Relaxed structures: NaBiF6

In NaBiF6, every Bi atom was replaced by As or Sb. Each began in the structure of NaBiF6, and the atoms and the lattice relaxed within its symmetry.

NaBiF6 (R-3), relaxed in r2SCAN (VASP) (doubtful):
{"group": "R-3", "cell": {"a": 5.237, "c": 15.382}, "sites": [["Bi", "3a", 0, 0, 0], ["F", "18f", 0.0053, 0.3145, 0.0765], ["Na", "3b", 0, 0, 0.5]]}

NaBiF6 (R-3), relaxed in PBEsol+D3(BJ) (GPAW):
{"group": "R-3", "cell": {"a": 5.215, "c": 15.411}, "sites": [["Bi", "3a", 0, 0, 0], ["F", "18f", 0.0025, 0.3138, 0.9237], ["Na", "3b", 0, 0, 0.5]]}

NaBiF6 (R-3), relaxed in LDA (CP2K):
{"group": "R-3", "cell": {"a": 5.012, "c": 15.421}, "sites": [["Bi", "3a", 0, 0, 0], ["F", "18f", 0.0015, 0.6534, 0.59], ["Na", "3b", 0, 0, 0.5]]}

NaAsF6 (R-3), relaxed in r2SCAN (VASP):
{"group": "R-3", "cell": {"a": 5.071, "c": 14.142}, "sites": [["As", "3a", 0, 0, 0], ["F", "18f", 0.003, 0.7211, 0.0714], ["Na", "3b", 0, 0, 0.5]]}

NaAsF6 (R-3), relaxed in PBEsol (VASP):
{"group": "R-3", "cell": {"a": 5.273, "c": 14.198}, "sites": [["As", "3a", 0, 0, 0], ["F", "18f", 0.017, 0.7366, 0.0716], ["Na", "3b", 0, 0, 0.5]]}

NaAsF6 (R-3), relaxed in PBEsol+D3(BJ) (GPAW):
{"group": "R-3", "cell": {"a": 5.075, "c": 14.182}, "sites": [["As", "3a", 0, 0, 0], ["F", "18f", 0.0092, 0.2875, 0.9281], ["Na", "3b", 0, 0, 0.5]]}

NaAsF6 (R-3), relaxed in LDA (CP2K):
{"group": "R-3", "cell": {"a": 4.908, "c": 13.923}, "sites": [["As", "3a", 0, 0, 0], ["F", "18f", 0.0259, 0.7234, 0.9274], ["Na", "3b", 0, 0, 0.5]]}

NaSbF6 (R-3), relaxed in r2SCAN (VASP) (doubtful):
{"group": "R-3", "cell": {"a": 5.216, "c": 14.832}, "sites": [["F", "18f", 0.0136, 0.7113, 0.0743], ["Na", "3b", 0, 0, 0.5], ["Sb", "3a", 0, 0, 0]]}

NaSbF6 (R-3), relaxed in PBEsol (VASP):
{"group": "R-3", "cell": {"a": 5.501, "c": 14.767}, "sites": [["F", "18f", 0.0337, 0.4047, 0.7414], ["Na", "3b", 0, 0, 0.5], ["Sb", "3a", 0, 0, 0]]}

NaSbF6 (R-3), relaxed in PBEsol+D3(BJ) (GPAW):
{"group": "R-3", "cell": {"a": 5.178, "c": 14.878}, "sites": [["F", "18f", 0.0025, 0.7035, 0.0741], ["Na", "3b", 0, 0, 0.5], ["Sb", "3a", 0, 0, 0]]}

NaSbF6 (R-3), relaxed in LDA (CP2K):
{"group": "R-3", "cell": {"a": 4.99, "c": 14.933}, "sites": [["F", "18f", 0.0104, 0.3166, 0.9252], ["Na", "3b", 0, 0, 0.5], ["Sb", "3a", 0, 0, 0]]}

NaSbF6 (R-3), held on the lattice of NaBiF6, relaxed in r2SCAN (VASP) (doubtful):
{"group": "R-3", "cell": {"a": 5.236, "c": 15.385}, "sites": [["F", "18f", 0.0254, 0.3059, 0.0721], ["Na", "3b", 0, 0, 0.5], ["Sb", "3a", 0, 0, 0]]}

NaSbF6 (R-3), held on the lattice of NaBiF6, relaxed in PBEsol (VASP):
{"group": "R-3", "cell": {"a": 5.454, "c": 15.354}, "sites": [["F", "18f", 0.0295, 0.6227, 0.739], ["Na", "3b", 0, 0, 0.5], ["Sb", "3a", 0, 0, 0]]}

NaSbF6 (R-3), held on the lattice of NaBiF6, relaxed in PBEsol+D3(BJ) (GPAW):
{"group": "R-3", "cell": {"a": 5.213, "c": 15.405}, "sites": [["F", "18f", 0.0163, 0.303, 0.072], ["Na", "3b", 0, 0, 0.5], ["Sb", "3a", 0, 0, 0]]}

NaSbF6 (R-3), held on the lattice of NaBiF6, relaxed in LDA (CP2K):
{"group": "R-3", "cell": {"a": 5.011, "c": 15.429}, "sites": [["F", "18f", 0.0002, 0.6903, 0.0729], ["Na", "3b", 0, 0, 0.5], ["Sb", "3a", 0, 0, 0]]}
